Computed properties of Ba2PtCu (Amm2)

The starting structure is a calculated one from the Alexandria database (agm003171945).

Method
Structure relaxed by PBEsol in our DFT code. Relaxed separately: the machine-learned potential MACE-MPA-0.

Computing times, on virtual CPUs of a shared AMD EPYC server
Method | k-points | One run
PBEsol (our DFT code) | 8×9×9 | 76 s on 1 CPU
TM (VASP) | 8×9×9 | not given
r2SCAN (our DFT code) | 8×9×9 | 72 s on 1 CPU
HSE06 (our DFT code) | 8×9×9 | 81 s on 8 CPUs
MACE-MPA-0 | n/a | under 1 s on 1 CPU
One run is the wall time to compute the 4-atom cell from scratch, at fixed geometry with those k-points, plus any analysis of its bands, orbitals and charges, which differs between methods.

The plasma energy is the unscreened one, from the bands' slopes on the Fermi surface, which was sampled on a fine grid of its own, and not on the k-mesh. It is not the plasmon's energy, which is shifted by transitions between bands. Among metals that have been measured, Drude fits to optical data mostly come within 10% of such values for simple and noble metals. They are up to about 40% lower for transition metals and their compounds, and lower still for strongly correlated ones. The mean over directions is a root mean square. Spin-orbit coupling can matter with Pt: in tests on metals with 5d elements, it lowered the plasma energy by 5% typically and 17% at most. The resistivity is only the part that phonons cause in a perfect, ordered crystal, by the Boltzmann equation with harmonic phonons and no thermal expansion. In tests, half of 74 compounds measured 1.1 to 2 times r2SCAN's value, or 1.2 to 2.1 times PBEsol's, in part from their defects. A quarter measured more, carbides often several times as much, and a few about a third less than was computed. Spin-orbit coupling is left out, and can matter with Pt: in tests with Ta, W, Re, Ir and Pt, leaving it out put the resistivity 4 to 36% low. The mean over directions is the inverse of the mean conductivity, and is near a polycrystal's value.

Structure
The crystal is orthorhombic (Amm2). Its primitive cell in JSON:
{"lattice_angstrom": [[4.5211, 0.0, 0.0], [0.0, 2.2239, 5.777], [0.0, -2.2239, 5.777]], "species": ["Cu", "Ba", "Ba", "Pt"], "fractional": [[0.5, 0.414, 0.414], [0.0, 0.0017, 0.0017], [0.5, 0.7213, 0.7213], [0.0, 0.3014, 0.3014]]}

Stability
At 0 K, PBEsol finds no imaginary vibration in a supercell of 108 atoms.

Properties
Property | PBEsol | MACE-MPA-0
Formation energy (eV/atom) | −0.383 | −0.421
Volume per atom (Å³) | 29.04 | 31.45
Resistivity from phonons at 300 K (mean over directions), in μΩ cm | 32.2 | n/a
Drude plasma energy (mean over directions), in eV | 3.72 | n/a

It has no band gap in PBEsol. It has none in HSE06 either.